Relaxed structures: LiYS2

In LiYS2, every Y atom was replaced by Sc, La or Lu. Each began in the structure of LiYS2, and the atoms and the lattice relaxed within its symmetry.

LiYS2 (I41/amd), relaxed in HSE06 (VASP):
{"group": "I4_1/amd", "origin": 2, "cell": {"a": 5.409, "c": 11.157}, "sites": [["Li", "4b", 0, 0.25, 0.375], ["S", "8e", 0, 0.25, 0.1185], ["Y", "4a", 0, 0.25, 0.875]]}

LiScS2 (I41/amd), relaxed in HSE06 (VASP):
{"group": "I4_1/amd", "origin": 2, "cell": {"a": 5.153, "c": 10.658}, "sites": [["Li", "4b", 0, 0.25, 0.375], ["S", "8e", 0, 0.25, 0.1149], ["Sc", "4a", 0, 0.25, 0.875]]}

LiScS2 (I41/amd), relaxed in PBEsol (VASP):
{"group": "I4_1/amd", "origin": 2, "cell": {"a": 5.12, "c": 10.485}, "sites": [["Li", "4b", 0, 0.25, 0.375], ["S", "8e", 0, 0.25, 0.1173], ["Sc", "4a", 0, 0.25, 0.875]]}

LiScS2 (I41/amd), relaxed in r2SCAN (VASP):
{"group": "I4_1/amd", "origin": 2, "cell": {"a": 5.165, "c": 10.653}, "sites": [["Li", "4b", 0, 0.25, 0.375], ["S", "8e", 0, 0.25, 0.1156], ["Sc", "4a", 0, 0.25, 0.875]]}

LiScS2 (I41/amd), relaxed in LDA (GPAW):
{"group": "I4_1/amd", "origin": 2, "cell": {"a": 5.069, "c": 10.364}, "sites": [["Li", "4b", 0, 0.25, 0.375], ["S", "8e", 0, 0.25, 0.1179], ["Sc", "4a", 0, 0.25, 0.875]]}

LiLaS2 (I41/amd), unstable to distortion according to a learned potential, relaxed in PBEsol (VASP):
{"group": "I4_1/amd", "origin": 2, "cell": {"a": 5.661, "c": 11.47}, "sites": [["La", "4a", 0, 0.25, 0.875], ["Li", "4b", 0, 0.25, 0.375], ["S", "8e", 0, 0.25, 0.1233]]}

LiLaS2 (I41/amd), unstable to distortion according to a learned potential, relaxed in r2SCAN (VASP):
{"group": "I4_1/amd", "origin": 2, "cell": {"a": 5.718, "c": 11.66}, "sites": [["La", "4a", 0, 0.25, 0.875], ["Li", "4b", 0, 0.25, 0.375], ["S", "8e", 0, 0.25, 0.1222]]}

LiLuS2 (I41/amd), relaxed in HSE06 (VASP):
{"group": "I4_1/amd", "origin": 2, "cell": {"a": 5.336, "c": 11.047}, "sites": [["Li", "4b", 0, 0.25, 0.375], ["Lu", "4a", 0, 0.25, 0.875], ["S", "8e", 0, 0.25, 0.1172]]}

LiLaS2 (I41/amd), held on the lattice of LiYS2, relaxed in HSE06 (VASP):
{"group": "I4_1/amd", "origin": 2, "cell": {"a": 5.409, "c": 11.155}, "sites": [["La", "4a", 0, 0.25, 0.875], ["Li", "4b", 0, 0.25, 0.375], ["S", "8e", 0, 0.25, 0.1311]]}

LiLaS2 (I41/amd), held on the lattice of LiYS2, relaxed in PBEsol (VASP):
{"group": "I4_1/amd", "origin": 2, "cell": {"a": 5.379, "c": 10.962}, "sites": [["La", "4a", 0, 0.25, 0.875], ["Li", "4b", 0, 0.25, 0.375], ["S", "8e", 0, 0.25, 0.1331]]}

LiLaS2 (I41/amd), held on the lattice of LiYS2, relaxed in r2SCAN (VASP):
{"group": "I4_1/amd", "origin": 2, "cell": {"a": 5.427, "c": 11.142}, "sites": [["La", "4a", 0, 0.25, 0.875], ["Li", "4b", 0, 0.25, 0.375], ["S", "8e", 0, 0.25, 0.1324]]}

LiLaS2 (I41/amd), held on the lattice of LiYS2, relaxed in LDA (GPAW):
{"group": "I4_1/amd", "origin": 2, "cell": {"a": 5.332, "c": 10.827}, "sites": [["La", "4a", 0, 0.25, 0.875], ["Li", "4b", 0, 0.25, 0.375], ["S", "8e", 0, 0.25, 0.1352]]}
